Relaxed structures from a DFT study of interstitial P in ZnSe (F-43m)

They can include metastable forms and reference structures, such as a clean host or a free molecule. Learned potentials proposed many of the starting structures, and made any amorphous part.

A periodic cell (PSe27Zn27, charge +2, net moment 1 μB), relaxed in HSE06:
55
Lattice="-8.4998 0 8.4998 0 8.4998 8.4998 -8.4998 8.4998 0" pbc="T T T"
Zn -2.906 2.898 0.017
P -7.395 7.726 0.65
Zn -5.674 2.917 2.817
Zn -8.488 5.665 2.847
Zn -0.103 2.875 2.883
Zn -3.04 0.093 2.953
Se -4.223 4.277 4.237
Se -7.097 7.112 4.218
Se -9.927 9.894 4.242
Zn -5.54 0.216 5.564
Zn -8.441 2.909 5.602
Zn -2.763 2.914 5.637
Zn -11.314 5.706 5.644
Zn -5.679 5.686 5.614
Zn -2.921 8.475 5.604
Zn -0.035 5.673 5.663
Zn -8.495 8.509 5.67
Zn -5.708 11.324 5.665
Se -7.085 4.282 7.054
Se -9.902 7.083 7.06
Se -4.301 7.093 7.065
Se -7.104 9.927 7.075
Se -12.627 9.955 7.058
Se -9.899 12.805 7.122
Zn -5.586 2.888 8.326
Zn -3.014 5.574 8.453
Zn -8.491 5.699 8.48
Zn -11.259 8.514 8.492
Zn -5.703 8.523 8.489
Zn -8.489 11.346 8.495
Zn -13.977 5.564 8.558
Zn -1.081 8.481 8.571
Se -15.442 9.863 9.803
Se -9.894 4.242 9.878
Se -12.65 7.085 9.923
Se -7.101 7.102 9.899
Se -9.894 9.943 9.912
Se -4.303 9.956 9.902
Se -12.842 12.692 9.937
Se -7.089 12.798 9.881
Se -10.303 15.405 10.148
Zn -5.73 5.685 11.3
Zn -8.489 8.53 11.309
Zn -11.318 11.349 11.3
Zn -11.259 5.662 11.357
Zn -14.035 8.449 11.41
Se -12.748 9.969 12.738
Se -7.082 9.967 12.706
Se -15.608 12.745 12.747
Se -9.934 12.755 12.736
Se -9.881 7.122 12.767
Se -12.843 15.552 12.783
Se -10.062 10.036 15.449
Se -12.731 12.736 15.506
Se -15.306 15.641 15.541

A periodic cell (PSe27Zn27, charge +1), relaxed in HSE06:
55
Lattice="-8.4998 0 8.4998 0 8.4998 8.4998 -8.4998 8.4998 0" pbc="T T T"
Zn -2.912 2.895 0.041
P -7.507 7.721 0.572
Zn -8.501 5.772 2.745
Zn -0.033 2.793 2.797
Zn -5.699 2.929 2.831
Zn -3.057 0.105 2.983
Se -4.224 4.282 4.245
Se -7.094 7.119 4.213
Se -9.922 9.916 4.237
Zn -5.547 0.214 5.59
Zn -8.491 2.897 5.62
Zn -2.745 2.937 5.648
Zn -11.307 5.683 5.64
Zn -5.698 5.686 5.613
Zn -2.923 8.483 5.607
Zn -8.495 8.512 5.659
Zn -5.69 11.326 5.656
Se -7.091 4.268 7.053
Se -9.897 7.08 7.061
Se -4.311 7.085 7.065
Se -7.103 9.929 7.075
Se -12.622 9.973 7.064
Se -9.88 12.841 7.12
Zn -5.624 2.853 8.357
Zn -3.021 5.574 8.472
Zn -8.494 5.685 8.486
Zn -1.057 8.422 8.493
Zn -11.26 8.513 8.496
Zn -5.702 8.523 8.498
Zn -8.484 11.361 8.496
Zn -13.967 5.583 8.551
Se -15.407 9.843 9.841
Se -9.89 4.232 9.9
Se -12.626 7.077 9.928
Se -7.101 7.094 9.911
Se -9.889 9.948 9.915
Se -4.324 9.965 9.928
Se -12.851 12.671 9.933
Se -7.082 12.807 9.877
Se -10.398 15.431 10.166
Zn -5.723 5.664 11.316
Zn -8.491 8.532 11.325
Zn -11.309 11.364 11.322
Zn -11.245 5.669 11.366
Zn -14.038 8.454 11.376
Se -12.742 9.959 12.732
Se -7.087 9.972 12.729
Se -15.621 12.718 12.734
Se -9.902 12.785 12.712
Se -9.87 7.115 12.789
Se -12.854 15.547 12.806
Zn -16.949 14.221 14.19
Se -10.12 10.06 15.455
Se -12.715 12.718 15.515
Se -15.218 15.582 15.504

A periodic cell (PSe27Zn27, charge -1), relaxed in HSE06:
55
Lattice="-8.4998 0 8.4998 0 8.4998 8.4998 -8.4998 8.4998 0" pbc="T T T"
Zn -2.803 2.799 0.005
Zn -0.296 0.382 0.29
Zn -8.503 11.297 2.803
Zn -3.02 0.035 3.021
Se -4.208 4.227 4.214
Se -7.051 7.057 4.186
Se -9.913 9.9 4.246
Zn -8.466 2.889 5.604
Zn -5.608 5.679 5.609
Zn -8.47 8.471 5.616
Zn -5.727 0.104 5.73
Zn -11.287 11.344 5.666
Se -7.039 4.268 7.04
Se -9.894 7.045 7.028
Se -7.029 9.858 7.03
Se -9.84 12.717 6.998
Se -4.184 7.057 7.054
Se -12.705 9.939 7.072
Se -8.172 15.274 8.175
Zn -8.437 11.331 8.437
Zn -5.609 2.888 8.466
Zn -8.47 5.668 8.468
Zn -11.302 8.48 8.458
Zn -5.617 8.471 8.469
Zn -11.176 14.2 8.452
Se -12.709 7.02 9.838
Se -6.988 12.71 9.841
Se -9.882 4.228 9.886
Se -7.028 7.044 9.895
Se -9.852 9.882 9.856
Se -4.243 9.899 9.914
Se -15.501 9.986 9.922
Se -12.651 12.742 9.854
Se -10.169 15.613 10.174
Zn -14.134 8.439 11.244
Zn -8.443 14.197 11.17
Zn -11.301 5.667 11.303
Zn -8.457 8.479 11.303
Zn -11.28 11.297 11.278
Zn -5.659 11.342 11.291
Zn -14.098 14.105 11.291
Se -15.482 12.58 12.618
Se -9.853 12.743 12.648
Se -9.833 7.018 12.714
Se -12.661 9.808 12.664
Se -7.068 9.937 12.708
Se -12.828 15.52 12.827
Zn -16.801 14.095 14.018
Zn -11.243 8.439 14.135
Zn -14.081 11.227 14.081
Zn -11.29 14.106 14.093
P -15.073 15.198 15.081
Se -9.923 9.992 15.499
Se -12.612 12.578 15.479
Zn -14.01 14.09 16.804

A periodic cell (PSe27Zn27, net moment 1 μB), relaxed in HSE06:
55
Lattice="-8.4998 0 8.4998 0 8.4998 8.4998 -8.4998 8.4998 0" pbc="T T T"
Zn -0.256 0.388 0.297
Zn -5.646 2.843 2.813
Zn -0.017 2.809 2.797
Zn -2.932 0.044 2.921
Se -4.212 4.246 4.218
Se -7.058 7.061 4.207
Se -9.906 9.908 4.24
Zn -5.606 0.137 5.636
Zn -8.456 2.858 5.632
Zn -2.794 2.855 5.648
Zn -5.625 5.672 5.623
Zn -8.473 8.486 5.625
Se -7.047 4.256 7.047
Se -9.889 7.054 7.034
Se -7.04 9.877 7.04
Se -9.859 12.725 7.026
Se -4.204 7.058 7.06
Se -12.686 9.945 7.076
Se -7.981 15.31 8.033
Zn -11.318 2.823 8.499
Zn -5.621 2.873 8.454
Zn -8.471 5.668 8.464
Zn -11.295 8.477 8.457
Zn -5.628 8.484 8.469
Zn -8.455 11.317 8.453
Zn -11.26 14.167 8.467
Se -12.724 7.033 9.837
Se -9.889 4.239 9.879
Se -7.035 7.052 9.884
Se -9.86 9.873 9.867
Se -4.247 9.915 9.9
Se -15.49 9.982 9.946
Se -12.668 12.716 9.868
Se -7.033 12.71 9.885
Se -10.067 15.601 10.07
Zn -11.3 5.671 11.298
Zn -14.129 8.439 11.279
Zn -8.453 8.472 11.3
Zn -11.282 11.281 11.285
Zn -14.104 14.126 11.266
Zn -8.477 14.163 11.276
Se -15.482 12.596 12.607
Se -9.83 7.023 12.726
Se -12.67 9.819 12.688
Se -7.068 9.929 12.707
Se -9.873 12.712 12.688
Se -12.752 15.537 12.737
Zn -16.866 14.012 14.003
Zn -11.266 8.429 14.138
Zn -14.101 11.239 14.092
Zn -11.283 14.14 14.098
P -14.981 15.188 14.935
Se -9.933 9.964 15.521
Se -12.65 12.634 15.488
Zn -14.047 14.042 16.896

A periodic cell (PSe27Zn27, charge -3), relaxed in HSE06:
55
Lattice="-8.4998 0 8.4998 0 8.4998 8.4998 -8.4998 8.4998 0" pbc="T T T"
Zn -2.843 2.846 0.045
Zn -5.712 5.709 0.082
Zn -2.819 0.061 2.823
Zn -0.048 2.842 2.843
Zn -8.415 5.706 2.792
Zn -5.699 8.425 2.803
Se -4.25 4.258 4.251
Se -7.101 7.095 4.269
Se -9.909 9.907 4.264
Zn -5.682 0.066 5.681
Zn -8.46 2.852 5.653
Zn -5.679 5.688 5.685
Zn -0.078 5.7 5.703
Zn -2.816 8.438 5.685
Zn -8.522 8.489 5.715
Zn -11.329 11.336 5.673
Se -9.967 7.015 7.034
Se -7.097 4.255 7.099
Se -4.26 7.096 7.105
Se -12.738 9.907 7.093
Se -7.065 9.911 7.074
Se -9.904 12.73 7.099
Zn -2.794 5.701 8.428
Zn -8.507 0.055 8.492
Zn -5.662 2.841 8.454
Zn -8.495 5.727 8.506
Zn -11.285 8.491 8.48
Zn -5.714 8.482 8.529
Zn -8.501 11.289 8.501
Se -12.697 12.76 9.612
Se -9.901 4.254 9.905
Se -12.734 7.096 9.898
Se -15.58 9.934 9.923
Se -9.929 9.914 9.939
Se -4.257 9.905 9.909
Se -7.095 12.727 9.904
Se -9.899 15.609 9.903
Se -7.017 7.003 9.987
Zn -11.319 5.688 11.318
Zn -8.473 8.484 11.288
Zn -5.671 11.334 11.326
Zn -11.412 11.402 11.409
Zn -14.015 14.017 11.486
Se -9.9 7.095 12.738
Se -12.761 9.545 12.739
Se -7.092 9.91 12.741
Se -9.607 12.778 12.691
P -12.735 12.63 12.772
Se -15.887 12.759 12.807
Se -12.746 15.866 12.758
Zn -11.471 14.037 14.041
Zn -14.092 11.397 14.096
Se -9.931 9.943 15.569
Se -15.6 15.608 15.597
Se -12.81 12.771 15.904

A periodic cell (PSe27Zn27, charge -2, net moment 1 μB), relaxed in HSE06:
55
Lattice="-8.4998 0 8.4998 0 8.4998 8.4998 -8.4998 8.4998 0" pbc="T T T"
Zn -2.852 2.848 0.006
Zn -5.724 5.686 0.047
Zn -2.795 0.114 2.794
Zn -0.02 2.841 2.844
Zn -8.443 5.685 2.776
Zn -5.698 8.408 2.803
Se -4.251 4.24 4.251
Se -7.103 7.062 4.26
Se -9.889 9.922 4.266
Zn -8.488 2.849 5.65
Zn -5.708 0.116 5.708
Zn -5.676 5.664 5.677
Zn -0.051 5.672 5.712
Zn -2.815 8.416 5.688
Zn -8.513 8.483 5.696
Zn -11.331 11.327 5.672
Se -7.091 4.236 7.095
Se -9.947 7.027 7.052
Se -4.255 7.059 7.108
Se -12.737 9.924 7.117
Se -7.069 9.891 7.076
Se -9.91 12.722 7.099
Zn -8.509 0.048 8.492
Zn -5.657 2.843 8.491
Zn -8.493 5.692 8.508
Zn -2.791 5.672 8.464
Zn -11.304 8.484 8.489
Zn -5.7 8.473 8.521
Zn -8.501 11.284 8.501
Se -12.683 12.733 9.724
Se -9.911 4.235 9.905
Se -12.743 7.061 9.895
Se -15.575 9.92 9.928
Se -9.926 9.891 9.935
Se -4.263 9.922 9.884
Se -7.09 12.722 9.904
Se -9.906 15.608 9.905
Se -7.03 7.01 9.974
Zn -11.326 5.664 11.323
Zn -8.481 8.474 11.303
Zn -5.672 11.325 11.327
Zn -11.412 11.335 11.43
Zn -14.027 14.156 11.489
Se -9.899 7.061 12.744
Se -12.758 9.604 12.742
Se -7.113 9.922 12.737
Se -9.688 12.749 12.667
Se -15.795 12.731 12.821
P -12.719 12.787 12.784
Se -12.747 15.976 12.756
Zn -11.443 14.193 14.047
Zn -14.083 11.333 14.079
Se -9.937 9.93 15.562
Se -15.601 15.608 15.591
Se -12.833 12.748 15.797

A periodic cell (PSe27Zn27, charge +3), relaxed in DD-RSH-CAM:
55
Lattice="-8.4998 0 8.4998 0 8.4998 8.4998 -8.4998 8.4998 0" pbc="T T T"
Zn -5.64 5.631 0.022
P -0.946 1.794 0.984
Zn -11.225 8.513 2.8
Zn -5.681 2.822 2.863
Zn -8.437 5.591 2.852
Zn -5.614 8.401 2.94
Zn -2.993 5.83 3.032
Zn -8.385 11.412 3.276
Se -4.207 4.189 4.265
Se -7.082 7.054 4.267
Se -9.876 9.877 4.324
Zn -8.355 2.912 5.631
Zn -11.217 5.727 5.602
Zn -5.575 5.7 5.635
Zn -2.949 8.385 5.599
Zn -14.038 8.549 5.593
Zn -8.448 8.459 5.739
Zn -11.292 11.327 5.729
Zn -5.647 11.286 5.702
Zn -8.48 14.129 5.68
Se -6.983 4.295 7.04
Se -9.884 7.053 7.131
Se -4.207 7.062 7.139
Se -12.705 9.894 7.112
Se -7.045 9.903 7.1
Se -9.853 12.728 7.091
Zn -5.561 2.923 8.408
Zn -8.378 5.683 8.434
Zn -8.371 16.551 8.369
Zn -11.262 8.52 8.513
Zn -5.683 8.468 8.504
Zn -8.456 11.318 8.511
Zn -3.257 11.488 8.538
Zn -11.289 14.103 8.496
Se -15.674 9.978 9.804
Se -9.786 4.058 9.858
Se -12.736 7.097 9.892
Se -7.072 7.056 9.939
Se -9.87 9.912 9.92
Se -12.703 12.718 9.929
Se -7.031 12.721 9.91
Se -9.855 15.503 9.923
Se -4.265 9.868 9.955
Zn -5.545 5.732 11.277
Zn -8.464 8.521 11.309
Zn -11.262 11.327 11.315
Se -12.726 9.936 12.737
Se -12.639 15.616 12.701
Se -9.85 7.096 12.777
Se -7.065 9.887 12.765
Se -9.873 12.706 12.766
Se -15.401 12.856 12.811
Se -15.395 15.492 15.442
Se -12.753 12.85 15.456
Se -9.747 9.961 15.735

A periodic cell (PSe27Zn27, charge +2, net moment 1 μB), relaxed in DD-RSH-CAM:
55
Lattice="-8.4998 0 8.4998 0 8.4998 8.4998 -8.4998 8.4998 0" pbc="T T T"
P -7.38 7.715 0.665
Zn -5.669 2.912 2.81
Zn -8.481 5.664 2.844
Zn -0.101 2.868 2.881
Se -4.224 4.279 4.235
Se -7.093 7.118 4.217
Se -9.927 9.887 4.237
Zn -5.548 0.229 5.581
Zn -8.441 2.903 5.607
Zn -2.745 2.926 5.628
Zn -11.316 5.705 5.639
Zn -5.672 5.692 5.616
Zn -2.917 8.487 5.595
Zn -0.031 5.672 5.666
Zn -8.496 8.508 5.673
Zn -5.71 11.327 5.66
Se -7.082 4.284 7.049
Se -12.605 9.968 7.049
Se -9.906 7.08 7.061
Se -4.287 7.103 7.066
Se -7.1 9.927 7.073
Se -9.896 12.814 7.131
Zn -5.595 2.872 8.315
Zn -11.399 2.903 8.5
Zn -3.025 5.563 8.461
Zn -8.489 5.696 8.478
Zn -11.259 8.513 8.492
Zn -5.699 8.522 8.49
Zn -8.49 11.341 8.494
Zn -13.97 5.565 8.556
Zn -1.103 8.485 8.577
Se -15.483 9.856 9.793
Se -9.891 4.238 9.872
Se -12.639 7.08 9.93
Se -7.102 7.103 9.9
Se -9.897 9.943 9.915
Se -4.287 9.955 9.892
Se -12.861 12.673 9.938
Se -7.085 12.799 9.873
Se -10.309 15.396 10.157
Zn -5.732 5.681 11.302
Zn -8.488 8.531 11.312
Zn -11.318 11.351 11.302
Zn -11.243 5.656 11.364
Zn -14.035 8.453 11.402
Zn -3.051 8.583 11.465
Se -12.758 9.973 12.729
Se -7.08 9.971 12.706
Se -15.613 12.745 12.745
Se -9.925 12.759 12.733
Se -9.875 7.129 12.774
Se -12.866 15.552 12.803
Se -10.049 10.038 15.443
Se -12.739 12.743 15.501
Se -15.332 15.648 15.557

A periodic cell (PSe27Zn27, charge +1), relaxed in DD-RSH-CAM:
55
Lattice="-8.4998 0 8.4998 0 8.4998 8.4998 -8.4998 8.4998 0" pbc="T T T"
Zn -2.906 2.895 0.03
P -7.504 7.723 0.568
Zn -8.499 5.772 2.742
Zn -0.031 2.783 2.794
Zn -5.698 2.926 2.828
Zn -3.074 0.102 2.999
Se -4.227 4.285 4.242
Se -7.09 7.122 4.213
Se -9.923 9.909 4.237
Zn -5.548 0.23 5.6
Zn -8.491 2.897 5.62
Zn -2.725 2.953 5.639
Zn -11.31 5.681 5.636
Zn -5.695 5.689 5.617
Zn -2.921 8.494 5.602
Zn -8.495 8.51 5.661
Zn -5.692 11.329 5.652
Se -7.091 4.269 7.052
Se -9.903 7.08 7.058
Se -4.301 7.095 7.065
Se -7.099 9.93 7.072
Se -12.594 9.986 7.052
Se -9.874 12.853 7.131
Zn -5.624 2.842 8.343
Zn -3.035 5.561 8.479
Zn -8.495 5.686 8.483
Zn -1.086 8.407 8.51
Zn -11.259 8.514 8.496
Zn -5.7 8.522 8.498
Zn -8.484 11.356 8.495
Zn -13.963 5.592 8.555
Se -15.428 9.841 9.827
Se -9.884 4.228 9.892
Se -12.606 7.069 9.937
Se -7.101 7.094 9.911
Se -9.891 9.951 9.917
Se -4.317 9.966 9.92
Se -12.869 12.655 9.937
Se -7.08 12.808 9.872
Se -10.427 15.414 10.19
Zn -5.723 5.663 11.318
Zn -8.49 8.531 11.325
Zn -11.311 11.364 11.324
Zn -11.225 5.66 11.376
Zn -14.043 8.45 11.359
Se -12.755 9.957 12.721
Se -7.09 9.975 12.73
Se -15.625 12.717 12.73
Se -9.893 12.793 12.703
Se -9.863 7.125 12.798
Se -12.872 15.545 12.825
Zn -16.941 14.223 14.195
Se -10.095 10.052 15.456
Se -12.724 12.724 15.515
Se -15.221 15.591 15.511

A periodic cell (PSe27Zn27, charge -1), relaxed in DD-RSH-CAM:
55
Lattice="-8.4998 0 8.4998 0 8.4998 8.4998 -8.4998 8.4998 0" pbc="T T T"
Zn -2.793 2.793 0.004
Zn -0.321 0.377 0.315
Zn -0.002 2.791 2.793
Zn -3.043 0.051 3.044
Se -4.21 4.23 4.215
Se -7.055 7.055 4.179
Se -9.906 9.902 4.244
Zn -8.471 2.897 5.602
Zn -5.609 5.683 5.61
Zn -8.47 8.466 5.615
Zn -5.731 0.125 5.734
Zn -11.297 11.333 5.657
Se -7.037 4.271 7.038
Se -9.895 7.045 7.03
Se -7.03 9.857 7.03
Se -9.845 12.701 6.984
Se -4.177 7.055 7.058
Se -12.706 9.943 7.082
Se -8.167 15.286 8.17
Zn -8.436 11.327 8.436
Zn -11.147 14.206 8.448
Zn -5.606 2.895 8.471
Zn -8.469 5.667 8.468
Zn -11.305 8.476 8.458
Zn -5.616 8.467 8.469
Se -12.712 7.016 9.835
Se -6.974 12.694 9.845
Se -12.64 12.757 9.85
Se -9.884 4.233 9.887
Se -7.03 7.045 9.896
Se -9.851 9.878 9.854
Se -4.241 9.901 9.907
Se -15.495 9.977 9.91
Se -10.191 15.632 10.196
Zn -8.439 14.204 11.142
Zn -14.134 8.436 11.241
Zn -11.301 5.669 11.305
Zn -8.457 8.476 11.305
Zn -11.277 11.3 11.275
Zn -5.65 11.33 11.301
Zn -14.095 14.107 11.292
Se -15.482 12.574 12.61
Se -9.848 12.759 12.636
Se -9.829 7.016 12.717
Se -12.659 9.81 12.661
Se -7.079 9.943 12.709
Se -12.843 15.525 12.844
Zn -16.81 14.079 14.022
Zn -11.24 8.436 14.134
Zn -14.082 11.225 14.081
Zn -11.291 14.108 14.091
P -15.072 15.199 15.08
Se -9.911 9.982 15.493
Se -12.604 12.573 15.479
Zn -14.013 14.074 16.814

A periodic cell (PSe27Zn27, net moment 1 μB), relaxed in DD-RSH-CAM:
55
Lattice="-8.4998 0 8.4998 0 8.4998 8.4998 -8.4998 8.4998 0" pbc="T T T"
Zn -0.26 0.389 0.303
Zn -5.643 2.841 2.816
Zn -0.017 2.808 2.794
Zn -2.939 0.047 2.927
Se -4.212 4.25 4.216
Se -7.061 7.06 4.207
Se -9.904 9.908 4.241
Zn -5.598 0.157 5.633
Zn -8.458 2.861 5.632
Zn -2.796 2.853 5.645
Zn -5.625 5.674 5.624
Zn -8.472 8.485 5.626
Se -7.047 4.26 7.046
Se -9.889 7.055 7.033
Se -7.04 9.879 7.04
Se -9.863 12.719 7.028
Se -4.204 7.057 7.062
Se -12.679 9.952 7.086
Se -7.977 15.304 8.023
Zn -11.316 2.823 8.497
Zn -5.62 2.878 8.456
Zn -8.47 5.669 8.464
Zn -11.293 8.474 8.46
Zn -5.628 8.483 8.468
Zn -8.456 11.315 8.454
Zn -11.254 14.167 8.466
Se -12.726 7.032 9.836
Se -9.89 4.242 9.878
Se -7.035 7.052 9.883
Se -9.86 9.873 9.868
Se -4.248 9.917 9.897
Se -15.482 9.982 9.946
Se -12.662 12.72 9.867
Se -7.035 12.705 9.889
Se -10.07 15.604 10.072
Zn -11.3 5.673 11.298
Zn -14.128 8.435 11.28
Zn -8.455 8.469 11.298
Zn -11.282 11.28 11.285
Zn -14.104 14.125 11.265
Zn -8.476 14.164 11.271
Se -15.479 12.593 12.603
Se -9.828 7.021 12.729
Se -12.669 9.816 12.687
Se -7.077 9.932 12.704
Se -9.872 12.715 12.684
Se -12.761 15.536 12.744
Zn -16.874 13.999 14.004
Zn -11.266 8.425 14.137
Zn -14.1 11.236 14.091
Zn -11.282 14.14 14.097
P -14.981 15.191 14.933
Se -9.932 9.962 15.515
Se -12.65 12.636 15.484
Zn -14.048 14.033 16.906

A periodic cell (PSe27Zn27, charge -3), relaxed in DD-RSH-CAM:
55
Lattice="-8.4998 0 8.4998 0 8.4998 8.4998 -8.4998 8.4998 0" pbc="T T T"
Zn -2.841 2.844 0.044
Zn -5.715 5.713 0.08
Zn -2.816 0.059 2.82
Zn -0.047 2.84 2.841
Zn -8.416 5.71 2.789
Zn -5.703 8.426 2.799
Se -4.25 4.261 4.251
Se -7.102 7.097 4.272
Se -9.908 9.906 4.265
Zn -5.685 0.065 5.684
Zn -8.461 2.85 5.655
Zn -5.679 5.687 5.686
Zn -0.077 5.703 5.707
Zn -2.813 8.44 5.688
Zn -8.524 8.488 5.716
Zn -11.33 11.336 5.673
Se -9.968 7.014 7.033
Se -7.1 4.257 7.101
Se -4.262 7.099 7.107
Se -12.737 9.907 7.095
Se -7.067 9.908 7.076
Se -9.903 12.728 7.099
Zn -2.791 5.705 8.429
Zn -8.508 0.059 8.491
Zn -5.664 2.839 8.456
Zn -8.495 5.728 8.507
Zn -11.284 8.49 8.479
Zn -5.715 8.48 8.531
Zn -8.501 11.288 8.501
Se -12.694 12.759 9.613
Se -9.899 4.256 9.902
Se -12.731 7.099 9.896
Se -15.581 9.937 9.923
Se -9.927 9.911 9.937
Se -4.259 9.904 9.907
Se -7.096 12.726 9.903
Se -9.897 15.613 9.9
Se -7.015 7.001 9.988
Zn -11.318 5.686 11.317
Zn -8.471 8.482 11.287
Zn -5.67 11.333 11.326
Zn -11.406 11.392 11.403
Zn -14.019 14.02 11.482
Se -9.898 7.098 12.735
Se -12.761 9.548 12.739
Se -7.093 9.91 12.74
Se -9.61 12.777 12.688
P -12.735 12.627 12.772
Se -15.885 12.757 12.809
Se -12.746 15.867 12.758
Zn -11.466 14.04 14.046
Zn -14.097 11.387 14.103
Se -9.931 9.946 15.568
Se -15.603 15.612 15.598
Se -12.812 12.77 15.902

A periodic cell (PSe27Zn27, charge -2, net moment 1 μB), relaxed in DD-RSH-CAM:
55
Lattice="-8.4998 0 8.4998 0 8.4998 8.4998 -8.4998 8.4998 0" pbc="T T T"
Zn -5.724 5.687 0.043
Zn -2.791 0.114 2.789
Zn -0.017 2.843 2.843
Zn -8.445 5.687 2.775
Zn -5.704 8.404 2.797
Se -4.251 4.242 4.25
Se -7.105 7.063 4.263
Se -9.886 9.923 4.266
Zn -5.712 0.116 5.712
Zn -8.492 2.851 5.65
Zn -5.676 5.663 5.678
Zn -0.049 5.673 5.713
Zn -2.81 8.412 5.694
Zn -8.512 8.484 5.697
Zn -11.332 11.325 5.671
Se -7.092 4.236 7.096
Se -9.941 7.031 7.058
Se -4.258 7.06 7.111
Se -12.737 9.925 7.12
Se -7.07 9.89 7.077
Se -9.911 12.721 7.099
Zn -8.51 0.051 8.492
Zn -5.657 2.845 8.496
Zn -8.492 5.689 8.509
Zn -11.303 8.484 8.489
Zn -5.7 8.473 8.521
Zn -8.501 11.283 8.501
Zn -2.853 11.35 8.5
Zn -11.291 14.173 8.467
Se -12.68 12.734 9.737
Se -9.911 4.236 9.904
Se -12.74 7.062 9.892
Se -15.576 9.924 9.928
Se -9.924 9.891 9.934
Se -4.263 9.924 9.88
Se -7.09 12.721 9.903
Se -9.905 15.611 9.902
Se -7.034 7.012 9.97
Zn -11.326 5.663 11.323
Zn -8.481 8.473 11.303
Zn -5.671 11.323 11.328
Zn -11.411 11.315 11.431
Zn -14.035 14.164 11.483
Se -9.897 7.062 12.742
Se -12.759 9.591 12.741
Se -7.117 9.923 12.737
Se -9.7 12.751 12.665
Se -15.785 12.731 12.824
P -12.719 12.791 12.785
Se -12.746 15.979 12.756
Zn -14.084 11.313 14.078
Zn -11.434 14.202 14.054
Se -9.937 9.934 15.561
Se -15.603 15.611 15.592
Se -12.834 12.75 15.782

A periodic cell (PSe27Zn27, charge +1), relaxed in HSE06:
55
Lattice="-8.4998 0 8.4998 0 8.4998 8.4998 -8.4998 8.4998 0" pbc="T T T"
Zn -0.157 0.108 0.235
Zn -5.642 5.575 0.188
Zn -2.754 0.221 2.709
Zn -5.516 2.851 2.787
Zn -8.483 5.664 2.887
Zn -5.664 8.523 2.868
Se -4.22 4.266 4.261
Se -7.077 7.094 4.269
Se -9.897 9.972 4.258
Zn -8.471 2.798 5.709
Zn -2.793 2.892 5.658
Zn -5.652 5.686 5.661
Zn -8.493 8.531 5.656
Zn -14.175 8.411 6.726
Se -9.958 7.121 7.037
Se -7.06 4.232 7.058
Se -4.224 7.08 7.068
Se -7.082 9.949 7.056
Se -9.878 12.783 7.066
Se -12.636 10.043 7.266
Zn -11.31 2.946 8.405
Zn -8.537 5.666 8.402
Zn -5.663 8.515 8.424
Zn -2.808 5.681 8.477
Zn -8.491 11.361 8.479
Zn -5.702 2.889 8.573
Zn -11.278 8.487 8.585
Se -7.096 7.072 9.783
Se -4.221 9.978 9.779
Se -9.906 4.284 9.893
Se -9.896 9.951 9.915
Se -12.687 12.718 9.886
Se -12.729 7.088 9.976
Se -15.589 9.966 9.992
Se -7.097 12.666 10.021
Se -9.977 15.548 10.026
Zn -5.717 5.589 11.133
Zn -8.535 8.451 11.207
Zn -8.498 2.927 11.366
Zn -11.283 5.685 11.363
Zn -11.322 11.327 11.354
Se -12.655 15.582 12.379
Se -7.011 9.854 12.584
Se -15.544 12.809 12.749
Se -9.879 7.115 12.759
Se -12.738 9.93 12.768
Se -9.899 12.717 12.786
P -6.22 7.731 13.168
Zn -14.164 11.361 14.147
Zn -11.357 14.219 14.117
Zn -8.413 5.772 14.175
Zn -11.325 8.511 14.16
Se -12.79 12.844 15.546
Se -9.905 9.914 15.594
Se -15.845 15.434 16.085

A periodic cell (PSe27Zn27, charge +1), relaxed in DD-RSH-CAM:
55
Lattice="-8.4998 0 8.4998 0 8.4998 8.4998 -8.4998 8.4998 0" pbc="T T T"
Zn -0.171 0.107 0.245
Zn -5.648 5.563 0.197
Zn -2.76 0.238 2.709
Zn -5.505 2.847 2.793
Zn -8.484 5.659 2.893
Zn -5.663 8.523 2.866
Se -4.215 4.274 4.259
Se -7.076 7.096 4.267
Se -9.892 9.977 4.256
Zn -8.456 2.781 5.697
Zn -2.793 2.892 5.657
Zn -5.653 5.686 5.661
Zn -8.492 8.53 5.655
Zn -14.186 8.394 6.761
Se -9.964 7.122 7.029
Se -7.06 4.229 7.053
Se -4.222 7.077 7.067
Se -7.083 9.953 7.054
Se -9.878 12.784 7.062
Se -12.635 10.042 7.254
Zn -11.308 2.952 8.391
Zn -8.54 5.665 8.391
Zn -5.663 8.513 8.419
Zn -2.804 5.681 8.478
Zn -8.491 11.363 8.478
Zn -5.696 2.892 8.569
Zn -11.271 8.494 8.584
Se -7.097 7.074 9.775
Se -4.225 9.984 9.766
Se -9.906 4.287 9.886
Se -9.889 9.953 9.921
Se -12.681 12.719 9.888
Se -12.731 7.092 9.968
Se -15.586 9.966 9.984
Se -7.099 12.655 10.035
Se -9.987 15.545 10.043
Zn -5.719 5.593 11.129
Zn -8.522 8.449 11.213
Zn -8.494 2.929 11.36
Zn -11.279 5.691 11.358
Zn -11.317 11.328 11.358
Se -12.673 15.606 12.378
Se -6.984 9.84 12.599
Se -15.542 12.81 12.747
Se -9.876 7.118 12.76
Se -12.737 9.93 12.769
Se -9.899 12.715 12.8
P -6.232 7.716 13.18
Zn -14.163 11.36 14.146
Zn -11.369 14.231 14.103
Zn -8.413 5.768 14.174
Zn -11.325 8.509 14.161
Se -12.795 12.854 15.54
Se -9.901 9.913 15.59
Se -15.866 15.419 16.104
